Sn7Ga2O6 (C2/m)

Sn7Ga2O6 was derived from Ti7Ga2O6 (C2/m) by replacing Ti by Sn.

Method
r2SCAN: meta-GGA DFT, gave the structure
PBEsol: plane-wave DFT, relaxed for itself
PET-OMat-S: machine-learned potential, relaxed for itself

Computing times, on virtual CPUs of a shared Intel Xeon server
Method | k-points | One run
r2SCAN | 10×4×10 | 3.8 min on 2 CPUs
PBEsol | 10×4×10 | 4.1 min on 2 CPUs
HSE06 | 10×4×10 | 2.4 min on 16 CPUs
PET-OMat-S | n/a | under 1 s on 1 CPU
One run is the wall time to compute the 15-atom cell from scratch, at fixed geometry with those k-points, plus any analysis of its bands, orbitals and charges, which differs between methods.

A machine-learned potential finds that this structure, once disturbed, distorts and gains at least 9 meV per atom. The density of states is a broadened average over interpolated bands, and can be 20% or more from the value at the Fermi level itself.

Properties
Formation energy (eV/atom): r2SCAN gives −0.822, PBEsol gives −0.875
Volume per atom (Å³): r2SCAN gives 18.31, PBEsol gives 17.64, PET-OMat-S gives 18.51
Bulk modulus (GPa): PET-OMat-S gives 48
Density of states within 0.4 eV of E_F (states/eV per atom): r2SCAN gives 0.21, PBEsol gives 0.23

It has no band gap in r2SCAN, and the states at the Fermi level are mainly Sn p and Ga p. It has none in HSE06 either.

Stability
At 0 K, PET-OMat-S finds a vibration that is very soft or unstable.

Structure
The crystal is monoclinic (C2/m). Its primitive cell in extended XYZ format, in Å:
15
Lattice="0 3.3297 0 -1.8505 0 8.5979 9.4984 -1.6648 0.4341" pbc="T T T"
O 3.951 0 1.038
O 3.697 1.665 7.994
O 4.916 0 4.848
O 2.731 1.665 4.184
O 6.301 0 7.87
O 1.347 1.665 1.162
Sn 0 0 0
Sn 2.83 0 5.654
Sn 4.818 1.665 3.378
Sn 6.31 0 0.411
Sn 1.338 1.665 8.621
Sn 6.979 0 5.856
Sn 0.669 1.665 3.175
Ga -0.029 0 6.402
Ga 7.677 1.665 2.63